Hexagonal Pd3IrCo12 from first principles

This crystal was built from IrCo3 (P-6m2; itself made from Co by substitution) by replacing 75% of the Ir by Pd in an ordered pattern.

The geometry is from PBEsol (420 eV cutoff) under symmetry constraints. Single-point runs followed with r2SCAN. Values from the machine-learned potential SevenNet-l3i5 follow a separate relaxation.

Computing times, on virtual CPUs of a shared Intel Xeon (Granite Rapids) server
Method | k-points | One run
PBEsol | 7×7×4 | 3.2 min on 4 CPUs
r2SCAN | 7×7×4 | 4.7 min on 4 CPUs
SevenNet-l3i5 | n/a | under 1 s on 1 CPU
One run is the wall time to compute the 16-atom cell from scratch, at fixed geometry with those k-points, plus any analysis of its bands, orbitals and charges, which differs between methods.

The density of states is a broadened average over interpolated bands, and can be 20% or more from the value at the Fermi level itself. The spins were started parallel, and another order may lie lower.

Hexagonal, P-6m2 (No. 187), with a = 5.143 Å, c = 8.121 Å
Co 2g (0, 0, 0.232), 6n (0.5009, 0.0018, 0.237), 3j (0.1673, 0.3345, 0), 1e (2/3, 1/3, 0)
Pd 3k (0.1667, 0.3334, 1/2)
Ir 1f (2/3, 1/3, 1/2)

Property | Method and value
Formation energy (eV/atom) | PBEsol gives 0.100, SevenNet-l3i5 gives 0.050
Spin moment per atom (μB) | PBEsol gives 1.34, r2SCAN gives 1.46
Volume per atom (Å³) | PBEsol gives 11.63, SevenNet-l3i5 gives 12.22
Density of states within 0.4 eV of E_F (states/eV per atom) | PBEsol gives 1.01, r2SCAN gives 0.77

It has no band gap in PBEsol, and the states at the Fermi level are mainly Co d.

At 0 K, SevenNet-l3i5 finds a vibration that is very soft or unstable. In PBEsol it is unstable against its elements.